Crystal record: PbHgSTe (Pmm2)

The starting structure is that of PbS (Pmmn), with 1/2 of the Pb replaced by Hg and 1/2 of the S replaced by Te in one ordered arrangement.

How was it computed?
VASP relaxed the cell in r2SCAN, with PBE PAW potentials (S, Te, Hg, Pb_d), a 450 eV cutoff, Gaussian smearing of 0.1 eV. A copy was also relaxed with PBEsol (VASP) and the machine-learned potential PET-OMAD-S.

Computing times, on virtual CPUs of a shared Intel Xeon server
Method | k-points | One run
r2SCAN (VASP) | 8×7×8 | not given
r2SCAN (GPAW) | 8×7×8 | 2.1 min on 8 CPUs
PBEsol (VASP) | 8×7×8 | not given
SCAN (VASP) | 8×7×8 | not given
HSE06 (VASP) | 5×4×5 | not given
PET-OMAD-S | n/a | under 1 s on 1 CPU
One run is the wall time to compute the 4-atom cell from scratch, at fixed geometry with those k-points, plus any analysis of its bands, orbitals and charges, which differs between methods.

A machine-learned potential finds that this structure, once disturbed, distorts and gains at least 35 meV per atom. The formation energy's elemental references include the S8 molecule. The density of states is a broadened average over interpolated bands, and can be 20% or more from the value at the Fermi level itself.

Where are the atoms?
The crystal is orthorhombic (Pmm2). Its primitive cell in POSCAR format:
PbHgSTe
1.0
4.4866 0 0
0 5.7576 0
0 0 4.7097
S Te Hg Pb
1 1 1 1
Direct
0 0.5 0.181
0.5 0 0.6782
0.5 0.5 0.9216
0 0 0.2192

What does the calculation predict?
Property | Method and value
Formation energy (eV/atom) | r2SCAN gives −0.279, PBEsol gives −0.197, PET-OMAD-S gives −0.208
Volume per atom (Å³) | r2SCAN gives 30.41, PBEsol gives 28.95, PET-OMAD-S gives 29.40
Bulk modulus (GPa) | PET-OMAD-S gives 30
Density of states at E_F (states/eV per atom) | r2SCAN gives 0.04, PBEsol gives 0.09
Shear modulus (GPa) | PET-OMAD-S gives 17
Debye temperature from elasticity (K) | PET-OMAD-S gives 154
Highest phonon at Γ (cm⁻¹) | PET-OMAD-S gives 239

It has no band gap in r2SCAN.

What is known of its stability?
At 0 K, local-orbital LDA in the program CP2K finds no imaginary vibration at the zone centre, though PET-OMAD-S finds a vibration that is very soft or unstable.